Relaxed structures: Co3ZnC

In Co3ZnC, every Co atom was replaced by Mn or Fe. Each began in the structure of Co3ZnC, and the atoms and the lattice relaxed within its symmetry.

Co3ZnC (Pm-3m), spin-polarized, relaxed in WC (GPAW):
{"group": "Pm-3m", "cell": {"a": 3.701}, "sites": [["C", "1b", 0.5, 0.5, 0.5], ["Co", "3c", 0, 0.5, 0.5], ["Zn", "1a", 0, 0, 0]]}

Mn3ZnC (Pm-3m), spin-polarized, relaxed in PBEsol (VASP):
{"group": "Pm-3m", "cell": {"a": 3.791}, "sites": [["C", "1b", 0.5, 0.5, 0.5], ["Mn", "3c", 0, 0.5, 0.5], ["Zn", "1a", 0, 0, 0]]}

Fe3ZnC (Pm-3m), spin-polarized, relaxed in PBEsol (VASP):
{"group": "Pm-3m", "cell": {"a": 3.727}, "sites": [["C", "1b", 0.5, 0.5, 0.5], ["Fe", "3c", 0, 0.5, 0.5], ["Zn", "1a", 0, 0, 0]]}

Fe3ZnC (Pm-3m), spin-polarized, relaxed in WC (GPAW):
{"group": "Pm-3m", "cell": {"a": 3.741}, "sites": [["C", "1b", 0.5, 0.5, 0.5], ["Fe", "3c", 0, 0.5, 0.5], ["Zn", "1a", 0, 0, 0]]}
